Relaxed structures: In2Ga2S3Te

In a sheet of In2Ga2S3Te, every In atom was replaced by Li, Au or Tl. Each began in the structure of In2Ga2S3Te, and the atoms and the in-plane lattice relaxed within its symmetry.

A sheet of In2Ga2S3Te, relaxed in PBE (GPAW):
16
Lattice="13.4398 0 0 0 3.905 0 0 0 18.5471" pbc="T T F"
Te 12.289 1.953 6.476
S 2.265 0 6.757
S 8.89 0 6.811
S 5.719 1.953 6.781
Ga 0.116 0 7.785
Ga 6.731 0 7.802
Ga 9.934 1.953 7.829
In 3.421 1.953 7.944
Ga 9.965 1.953 10.308
In 6.77 0 10.442
In 13.378 0 10.417
In 3.443 1.953 10.758
S 10.978 0 11.282
S 7.968 1.953 11.55
S 4.66 0 11.848
Te 0.99 1.953 12.164

A sheet of Li2Ga2S3Te, unstable to distortion according to a learned potential, relaxed in PBE (GPAW):
16
Lattice="12.679 0 0 0 3.561 0 0 0 18.538" pbc="T T F"
Te 11.991 1.78 5.49
S 8.38 0 6.151
S 5.078 1.78 7.023
Ga 0.295 0 7.126
Ga 9.579 1.78 7.136
Ga 6.447 0 7.606
S 1.598 0 8.849
Li 3.587 1.78 9.056
S 7.325 1.78 9.437
Ga 9.677 1.78 9.602
Li 6.364 0 10.727
S 10.459 0 10.795
Li 0.202 0 10.89
S 4.068 0 10.853
Li 3.106 1.78 12.078
Te 0.597 1.78 13.247

A sheet of Au2Ga2S3Te, unstable to distortion according to a learned potential, relaxed in PBE (GPAW):
16
Lattice="13.5735 0 0 0 3.8362 0 0 0 18.4562" pbc="T T F"
S 5.72 1.918 6.26
S 1.891 0 6.724
Au 3.342 1.918 6.828
Te 12.089 1.918 7.082
S 8.774 0 7.348
Ga 6.418 0 7.439
Ga 0.038 0 8.068
Ga 9.71 1.918 8.491
S 5.441 0 9.566
Au 3.892 1.918 9.809
Au 13.323 0 10.623
Te 1.595 1.918 10.991
Ga 9.967 1.918 10.952
Au 7.13 0 11.26
S 11.175 0 11.677
S 8.083 1.918 12.326

A sheet of Tl2Ga2S3Te, relaxed in PBE (GPAW) (doubtful):
16
Lattice="13.7044 0 0 0 3.9437 0 0 0 18.7222" pbc="T T F"
Te 12.448 1.972 6.472
S 2.275 0 6.738
S 9.108 0 6.849
S 5.85 1.972 6.799
Ga 0.122 0 7.6
Ga 6.898 0 7.659
Ga 10.108 1.972 7.932
Tl 3.422 1.972 8.167
Tl 6.971 0 10.321
Tl 13.667 0 10.265
Ga 10.152 1.972 10.423
Tl 3.484 1.972 11.114
S 11.205 0 11.294
S 8.16 1.972 11.613
S 4.887 0 11.998
Te 0.877 1.972 12.222

A sheet of Li2Ga2S3Te, held on the lattice of In2Ga2S3Te, relaxed in PBE (GPAW):
16
Lattice="13.4362 0 0 0 3.9075 0 0 0 18.5471" pbc="T T F"
Te 11.775 1.954 5.612
Ga 13.12 0 6.7
S 8.448 0 6.852
Ga 9.699 1.954 7.641
S 5.304 1.954 7.986
S 1.235 0 8.24
Ga 6.635 0 8.363
Li 2.669 1.954 8.575
Ga 10.133 1.954 10.068
Li 0.153 0 10.413
Li 5.138 1.954 10.411
S 7.781 1.954 10.355
S 11.164 0 10.912
Te 2.561 1.954 11.433
Li 7.043 0 11.606
S 4.632 0 11.789
